Relaxed structures: NiFe

Biaxial strain was applied to NiFe in the (001) plane. Positive strain is tensile. Indices refer to the conventional cell of the ordered crystal (Pmmn). On the cubic axes of the simpler crystal in which Fe and Ni aren't told apart, (001) is of the type {110}. The atoms and the rest of the lattice relaxed, so that the only stress is the imposed one.

NiFe (Pmmn), -2% biaxial strain in the (001) plane, spin-polarized, relaxed in PBEsol (VASP):
{"group": "Pmmn", "origin": 2, "cell": {"a": 2.454, "b": 3.334, "c": 5.175}, "sites": [["Fe", "2a", 0.25, 0.25, 0.6341], ["Ni", "2a", 0.25, 0.25, 0.1263]]}

NiFe (Pmmn), -1% biaxial strain in the (001) plane, spin-polarized, relaxed in PBEsol (VASP):
{"group": "Pmmn", "origin": 2, "cell": {"a": 2.479, "b": 3.368, "c": 5.12}, "sites": [["Fe", "2a", 0.25, 0.25, 0.6344], ["Ni", "2a", 0.25, 0.25, 0.1266]]}

NiFe (Pmmn), +1% biaxial strain in the (001) plane, spin-polarized, relaxed in PBEsol (VASP):
{"group": "Pmmn", "origin": 2, "cell": {"a": 2.529, "b": 3.436, "c": 5.031}, "sites": [["Fe", "2a", 0.25, 0.25, 0.6349], ["Ni", "2a", 0.25, 0.25, 0.1272]]}

NiFe (Pmmn), +2% biaxial strain in the (001) plane, spin-polarized, relaxed in PBEsol (VASP):
{"group": "Pmmn", "origin": 2, "cell": {"a": 2.554, "b": 3.47, "c": 4.995}, "sites": [["Fe", "2a", 0.25, 0.25, 0.6351], ["Ni", "2a", 0.25, 0.25, 0.1276]]}

NiFe (Pmmn), +2% biaxial strain in the (001) plane, other dimensions held, spin-polarized, relaxed in PBEsol (VASP):
{"group": "Pmmn", "origin": 2, "cell": {"a": 2.554, "b": 3.47, "c": 5.073}, "sites": [["Fe", "2a", 0.25, 0.25, 0.6355], ["Ni", "2a", 0.25, 0.25, 0.1275]]}
